Relaxed structures: TaV2

In TaV2, every Ta atom was replaced by Ti, Nb or Hf. Each began in the structure of TaV2, and the atoms and the lattice relaxed within its symmetry.

TaV2 (Fd-3m), relaxed in rMS-RPBEl (VASP):
{"group": "Fd-3m", "origin": 2, "cell": {"a": 7.105}, "sites": [["Ta", "8a", 0.125, 0.125, 0.125], ["V", "16d", 0, 0, 0.5]]}

TaV2 (Fd-3m), relaxed in optB88-vdW (CP2K):
{"group": "Fd-3m", "origin": 2, "cell": {"a": 7.125}, "sites": [["Ta", "8a", 0.125, 0.125, 0.125], ["V", "16d", 0, 0, 0.5]]}

TiV2 (Fd-3m), relaxed in r2SCAN+rVV10 (VASP):
{"group": "Fd-3m", "origin": 2, "cell": {"a": 7.075}, "sites": [["Ti", "8a", 0.125, 0.125, 0.125], ["V", "16d", 0, 0, 0.5]]}

TiV2 (Fd-3m), relaxed in rMS-RPBEl (VASP):
{"group": "Fd-3m", "origin": 2, "cell": {"a": 7.113}, "sites": [["Ti", "8a", 0.125, 0.125, 0.125], ["V", "16d", 0, 0, 0.5]]}

TiV2 (Fd-3m), relaxed in HSE06 (our DFT code):
{"group": "Fd-3m", "origin": 2, "cell": {"a": 7.046}, "sites": [["Ti", "8a", 0.125, 0.125, 0.125], ["V", "16d", 0, 0, 0.5]]}

NbV2 (Fd-3m), relaxed in rMS-RPBEl (VASP):
{"group": "Fd-3m", "origin": 2, "cell": {"a": 7.132}, "sites": [["Nb", "8a", 0.125, 0.125, 0.125], ["V", "16d", 0, 0, 0.5]]}

NbV2 (Fd-3m), relaxed in HSE06 (our DFT code):
{"group": "Fd-3m", "origin": 2, "cell": {"a": 7.087}, "sites": [["Nb", "8a", 0.125, 0.125, 0.125], ["V", "16d", 0, 0, 0.5]]}

NbV2 (Fd-3m), relaxed in optB88-vdW (CP2K):
{"group": "Fd-3m", "origin": 2, "cell": {"a": 7.154}, "sites": [["Nb", "8a", 0.125, 0.125, 0.125], ["V", "16d", 0, 0, 0.5]]}

HfV2 (Fd-3m), relaxed in r2SCAN+rVV10 (VASP):
{"group": "Fd-3m", "origin": 2, "cell": {"a": 7.271}, "sites": [["Hf", "8a", 0.125, 0.125, 0.125], ["V", "16d", 0, 0, 0.5]]}

HfV2 (Fd-3m), relaxed in rMS-RPBEl (VASP):
{"group": "Fd-3m", "origin": 2, "cell": {"a": 7.283}, "sites": [["Hf", "8a", 0.125, 0.125, 0.125], ["V", "16d", 0, 0, 0.5]]}

HfV2 (Fd-3m), relaxed in HSE06 (our DFT code):
{"group": "Fd-3m", "origin": 2, "cell": {"a": 7.271}, "sites": [["Hf", "8a", 0.125, 0.125, 0.125], ["V", "16d", 0, 0, 0.5]]}

HfV2 (Fd-3m), held on the lattice of TaV2, relaxed in r2SCAN (our DFT code):
{"group": "Fd-3m", "origin": 2, "cell": {"a": 7.1}, "sites": [["Hf", "8a", 0.125, 0.125, 0.125], ["V", "16d", 0, 0, 0.5]]}

HfV2 (Fd-3m), held on the lattice of TaV2, relaxed in PBEsol (our DFT code):
{"group": "Fd-3m", "origin": 2, "cell": {"a": 7.05}, "sites": [["Hf", "8a", 0.125, 0.125, 0.125], ["V", "16d", 0, 0, 0.5]]}

HfV2 (Fd-3m), held on the lattice of TaV2, relaxed in r2SCAN+rVV10 (VASP):
{"group": "Fd-3m", "origin": 2, "cell": {"a": 7.092}, "sites": [["Hf", "8a", 0.125, 0.125, 0.125], ["V", "16d", 0, 0, 0.5]]}

HfV2 (Fd-3m), held on the lattice of TaV2, relaxed in rMS-RPBEl (VASP):
{"group": "Fd-3m", "origin": 2, "cell": {"a": 7.105}, "sites": [["Hf", "8a", 0.125, 0.125, 0.125], ["V", "16d", 0, 0, 0.5]]}

HfV2 (Fd-3m), held on the lattice of TaV2, relaxed in HSE06 (our DFT code):
{"group": "Fd-3m", "origin": 2, "cell": {"a": 7.075}, "sites": [["Hf", "8a", 0.125, 0.125, 0.125], ["V", "16d", 0, 0, 0.5]]}
